Relaxed structures: Si

A uniaxial stress strained pure Si along [110]. Positive strain is tensile. The atoms and the rest of the lattice relaxed, so that the only stress is the imposed one.

Si (I41/amd), relaxed in RPBE (VASP):
{"group": "I4_1/amd", "origin": 2, "cell": {"a": 4.807, "c": 2.685}, "sites": [["Si", "4a", 0, 0.25, 0.875]]}

Si (I41/amd), relaxed in PBE (CP2K):
{"group": "I4_1/amd", "origin": 2, "cell": {"a": 4.777, "c": 2.668}, "sites": [["Si", "4a", 0, 0.25, 0.875]]}

Si (I41/amd), -2.4% uniaxial strain along [110], relaxed in PBEsol (Quantum ESPRESSO):
{"group": "Fddd", "origin": 2, "cell": {"a": 2.659, "b": 6.578, "c": 6.77}, "sites": [["Si", "8a", 0.125, 0.125, 0.125]]}

Si (I41/amd), -2.4% uniaxial strain along [110], relaxed in r2SCAN (VASP):
{"group": "Fddd", "origin": 2, "cell": {"a": 2.699, "b": 6.587, "c": 6.759}, "sites": [["Si", "8a", 0.125, 0.125, 0.125]]}

Si (I41/amd), -2.4% uniaxial strain along [110], relaxed in PBE (CP2K):
{"group": "Fddd", "origin": 2, "cell": {"a": 2.682, "b": 6.593, "c": 6.78}, "sites": [["Si", "8a", 0.125, 0.125, 0.125]]}

Si (I41/amd), -1.2% uniaxial strain along [110], relaxed in PBEsol (Quantum ESPRESSO):
{"group": "Fddd", "origin": 2, "cell": {"a": 2.656, "b": 6.659, "c": 6.747}, "sites": [["Si", "8a", 0.125, 0.125, 0.125]]}

Si (I41/amd), -1.2% uniaxial strain along [110], relaxed in r2SCAN (VASP):
{"group": "Fddd", "origin": 2, "cell": {"a": 2.689, "b": 6.668, "c": 6.753}, "sites": [["Si", "8a", 0.125, 0.125, 0.125]]}

Si (I41/amd), -1.2% uniaxial strain along [110], relaxed in PBE (CP2K):
{"group": "Fddd", "origin": 2, "cell": {"a": 2.677, "b": 6.674, "c": 6.764}, "sites": [["Si", "8a", 0.125, 0.125, 0.125]]}

Si (I41/amd), +1.2% uniaxial strain along [110], relaxed in PBEsol (Quantum ESPRESSO):
{"group": "Fddd", "origin": 2, "cell": {"a": 2.625, "b": 6.742, "c": 6.821}, "sites": [["Si", "8b", 0.125, 0.125, 0.625]]}

Si (I41/amd), +1.2% uniaxial strain along [110], relaxed in r2SCAN (VASP):
{"group": "Fddd", "origin": 2, "cell": {"a": 2.658, "b": 6.758, "c": 6.83}, "sites": [["Si", "8b", 0.125, 0.125, 0.625]]}

Si (I41/amd), +1.2% uniaxial strain along [110], relaxed in PBE (CP2K):
{"group": "Fddd", "origin": 2, "cell": {"a": 2.649, "b": 6.758, "c": 6.837}, "sites": [["Si", "8b", 0.125, 0.125, 0.625]]}

Si (I41/amd), +2.4% uniaxial strain along [110], relaxed in PBEsol (Quantum ESPRESSO):
{"group": "Fddd", "origin": 2, "cell": {"a": 2.612, "b": 6.726, "c": 6.902}, "sites": [["Si", "8b", 0.125, 0.125, 0.625]]}

Si (I41/amd), +2.4% uniaxial strain along [110], relaxed in RPBE (VASP):
{"group": "Fddd", "origin": 2, "cell": {"a": 2.65, "b": 6.796, "c": 6.962}, "sites": [["Si", "8b", 0.125, 0.125, 0.625]]}

Si (I41/amd), +2.4% uniaxial strain along [110], relaxed in r2SCAN (VASP):
{"group": "Fddd", "origin": 2, "cell": {"a": 2.638, "b": 6.761, "c": 6.911}, "sites": [["Si", "8b", 0.125, 0.125, 0.625]]}

Si (I41/amd), +2.4% uniaxial strain along [110], relaxed in PBE (CP2K):
{"group": "Fddd", "origin": 2, "cell": {"a": 2.634, "b": 6.75, "c": 6.918}, "sites": [["Si", "8b", 0.125, 0.125, 0.625]]}

Si (I41/amd), +2.4% uniaxial strain along [110], other dimensions held, relaxed in PBEsol (Quantum ESPRESSO):
{"group": "Fddd", "origin": 2, "cell": {"a": 2.644, "b": 6.74, "c": 6.902}, "sites": [["Si", "8b", 0.125, 0.125, 0.625]]}

Si (I41/amd), +2.4% uniaxial strain along [110], other dimensions held, relaxed in r2SCAN (VASP):
{"group": "Fddd", "origin": 2, "cell": {"a": 2.68, "b": 6.749, "c": 6.911}, "sites": [["Si", "8b", 0.125, 0.125, 0.625]]}

Si (I41/amd), +2.4% uniaxial strain along [110], other dimensions held, relaxed in PBE (CP2K):
{"group": "Fddd", "origin": 2, "cell": {"a": 2.668, "b": 6.755, "c": 6.918}, "sites": [["Si", "8b", 0.125, 0.125, 0.625]]}
